Computed properties of Ti6AlGa2N3 (C2/m)

This crystal was modelled from Zr2GaN (R-3m) by replacing 33.3% of the Ga by Al in an ordered pattern, then replacing Zr by Ti.

Method
r2SCAN: meta-GGA DFT (our DFT code), gave the structure
HSE06: hybrid DFT (our DFT code), relaxed for itself
PBEsol: plane-wave DFT (our DFT code), relaxed for itself
HISS+SOC: hybrid DFT (our DFT code), at the r2SCAN geometry

Computing times, on virtual CPUs of a shared AMD EPYC server
Method | k-points | One run
r2SCAN (our DFT code) | 7×7×5 | 89 s on 1 CPU
r2SCAN (VASP) | 7×7×5 | not given
PBEsol (our DFT code) | 7×7×5 | 61 s on 1 CPU
r2SCAN+SOC (our DFT code) | 7×7×5 | 2 min on 2 CPUs
HISS+SOC (our DFT code) | 7×7×5 | 3.7 min on 16 CPUs
HSE06 (our DFT code) | 7×7×5 | 75 s on 6 CPUs
One run is the wall time to compute the 12-atom cell from scratch, at fixed geometry with those k-points, plus any analysis of its bands, orbitals and charges, which differs between methods.

HSE06 tends to make a metal's bands too wide and its moments too large, so a GGA is often nearer to measurement. HISS+SOC tends to make a metal's bands too wide and its moments too large, so a GGA is often nearer to measurement. HISS is a doubly range-separated hybrid on PBE, with exact exchange only at middle range. The density of states is a broadened average over interpolated bands, and can be 20% or more from the value at the Fermi level itself.

Properties
Property | Method and value
Formation energy (eV/atom) | r2SCAN gives −1.262, HSE06 gives −1.232, PBEsol gives −1.272
Volume per atom (Å³) | r2SCAN gives 13.00, HSE06 gives 12.86, PBEsol gives 12.78
Bulk modulus (GPa) | PBEsol gives 165
Density of states within 0.4 eV of E_F (states/eV per atom) | r2SCAN gives 0.44, HSE06 gives 0.30, PBEsol gives 0.46, HISS+SOC gives 0.30
Shear modulus (GPa) | PBEsol gives 106
Debye temperature from elasticity (K) | PBEsol gives 626
Highest phonon at Γ (cm⁻¹) | PBEsol gives 630

It has no band gap in r2SCAN, and the states at the Fermi level are mainly Ti d. It has none in HISS+SOC or HSE06 either.

Stability
At 0 K, PBEsol finds no imaginary vibration at the zone centre.

Structure
The crystal is monoclinic (C2/m). Its primitive cell in extended XYZ format, in Å:
12
Lattice="-4.474 2.5832 0.0001 -4.4738 -2.583 0.0003 1.4909 0.8608 6.7514" pbc="T T T"
N -1.491 -0.861 3.376
N -4.473 -0.863 3.376
N -2.984 1.724 3.376
Al 0 0 0
Ga -2.982 0 0
Ga -5.965 0.001 0
Ti -5.961 -0.003 4.538
Ti -0.005 -0.003 4.536
Ti -2.983 0.005 4.538
Ti -2.978 -1.719 2.216
Ti -1.496 0.864 2.214
Ti -4.474 0.856 2.214